Computed properties of Zr2Ag2Tl3Sn (Fmmm)

This crystal was built from ZrAgIn2 (P4/mmm) by replacing 25% of the In by Sn in an ordered pattern, then replacing In by Tl.

Method
Structure relaxed by r2SCAN in our DFT code. Relaxed separately: PBEsol (our DFT code) and the machine-learned potential SevenNet-0.

Computing times, on virtual CPUs of a shared AMD EPYC server
Method | k-points | One run
r2SCAN (our DFT code) | 9×9×9 | 2.4 min on 1 CPU
r2SCAN (VASP) | 9×9×9 | not given
PBEsol (our DFT code) | 9×9×9 | 92 s on 1 CPU
r2SCAN+SOC (our DFT code) | 9×9×9 | 3.5 min on 4 CPUs
rMS-RPBEl (VASP) | 9×9×9 | not given
HSE06 (our DFT code) | 7×7×7 | 73 s on 8 CPUs
HISS (our DFT code) | 7×7×7 | 77 s on 8 CPUs
SevenNet-0 | n/a | under 1 s on 1 CPU
One run is the wall time to compute the 8-atom cell from scratch, at fixed geometry with those k-points, plus any analysis of its bands, orbitals and charges, which differs between methods.

The density of states is a broadened average over interpolated bands, and can be 20% or more from the value at the Fermi level itself.

Structure
Orthorhombic, Fmmm (No. 69), with a = 8.434 Å, b = 8.944 Å, c = 9.191 Å
Zr 8e (1/4, 1/4, 0)
Ag 8d (1/4, 0, 1/4)
Sn 4a (0, 0, 0)
Tl 4b (0, 0, 1/2), 8c (0, 1/4, 1/4)

Properties
Property | r2SCAN | PBEsol | SevenNet-0
Formation energy (eV/atom) | −0.099 | −0.148 | −0.030
Volume per atom (Å³) | 21.67 | 20.99 | 22.73
Bulk modulus (GPa) | n/a | 96 | 77
Density of states at E_F (states/eV per atom) | 0.40 | 0.41 | n/a
Shear modulus (GPa) | n/a | 41 | 18
Debye temperature from elasticity (K) | n/a | 232 | 156

It has no band gap in r2SCAN. It has none in HSE06 or HISS either.

Stability
At 0 K, SevenNet-0 finds no imaginary vibration in a supercell of 64 atoms.